Relaxed structures: Ta3SbO10

In Ta3SbO10, one Ta atom in 6 (site 3 of 3) was replaced by Ti or W. All runs used one cell of 28 atoms, in which the atoms and the lattice relaxed.

Ta3SbO10 (Pm), relaxed in TPSS (VASP):
{"group": "Pm", "cell": {"a": 5.578, "b": 3.587, "c": 12.256, "beta": 90.27}, "sites": [["O", "1a", 0.2475, 0, 0.6238], ["O", "1a", 0.2516, 0, 0.1166], ["O", "1a", 0.7291, 0, 0.8749], ["O", "1a", 0.7524, 0, 0.3835], ["O", "1b", 0.1639, 0.5, 0.7827], ["O", "1b", 0.3686, 0.5, 0.2706], ["O", "1b", 0.484, 0.5, 0.4994], ["O", "1b", 0.6629, 0.5, 0.7165], ["O", "1b", 0.8707, 0.5, 0.2301], ["O", "1b", 0.9731, 0.5, 0.0025], ["Sb", "1b", 0.8625, 0.5, 0.8528], ["Ta", "1b", 0.1334, 0.5, 0.1416], ["Ta", "1b", 0.3655, 0.5, 0.647], ["Ta", "1b", 0.6348, 0.5, 0.358]]}

Ti substituting for Ta (site 3 of 3) in Ta3SbO10 (Pm), 1 in 6, spin-polarized, relaxed in PBEsol (VASP):
28
Lattice="-5.438 3.5622 -0.0657 5.438 3.5622 0.0657 -0.0999 -3.5622 -12.2841" pbc="T T T"
O 0.029 -1.781 -12.266
O -4.137 -0.022 -10.753
O 1.301 0.022 -10.687
Sb 0.593 -1.781 -10.405
Sb 0.496 1.781 -10.42
O -1.178 -1.781 -9.703
O -1.255 1.781 -9.72
O -3.925 1.781 -8.744
O 1.449 1.781 -8.674
Ti -2.25 1.781 -8.071
Ta 3.176 1.781 -7.998
O -1.646 0.016 -7.795
O -1.646 3.546 -7.795
O -2.628 1.781 -6.203
O 2.788 1.781 -6.111
O 1.489 -0.002 -4.612
O 1.489 3.564 -4.612
Ta -3.274 1.781 -4.408
Ta 2.131 1.781 -4.304
O -1.724 1.781 -3.447
O 3.7 1.781 -3.388
O 0.952 1.781 -2.684
O 0.947 5.343 -2.714
Ta -0.609 5.343 -1.757
Ta -0.614 1.781 -1.73
O -1.303 3.562 -1.517
O 4.135 3.563 -1.451
O 0.114 5.343 -0.01

W substituting for Ta (site 3 of 3) in Ta3SbO10 (Pm), 1 in 6, spin-polarized, relaxed in PBEsol (VASP):
28
Lattice="-5.2642 3.5971 -0.1282 5.2642 3.5971 0.1282 -0.2537 -3.5971 -12.4836" pbc="T T T"
O -0.387 1.799 -12.458
O -4.037 -0.034 -11.025
O 1.228 0.034 -10.897
Sb 0.494 -1.799 -10.753
Sb 0.428 1.799 -10.661
O -1.186 -1.799 -9.825
O -1.306 1.799 -9.828
O -3.875 1.799 -8.821
O 1.325 1.799 -8.759
W -2.247 1.799 -8.133
Ta 3.019 1.799 -8.066
O -1.643 0.044 -7.948
O -1.643 3.553 -7.948
O -2.694 1.799 -6.325
O 2.64 1.799 -6.178
O 1.356 -0.001 -4.579
O 1.356 3.598 -4.579
Ta -3.286 1.799 -4.445
Ta 2.027 1.799 -4.363
O -1.664 1.799 -3.639
O 3.617 1.799 -3.478
O 0.935 1.799 -2.652
O 0.952 5.396 -2.6
Ta -0.691 1.799 -1.821
Ta -0.692 5.396 -1.777
O -1.372 3.596 -1.657
O 3.892 3.598 -1.528
O -0.099 1.799 -0.026
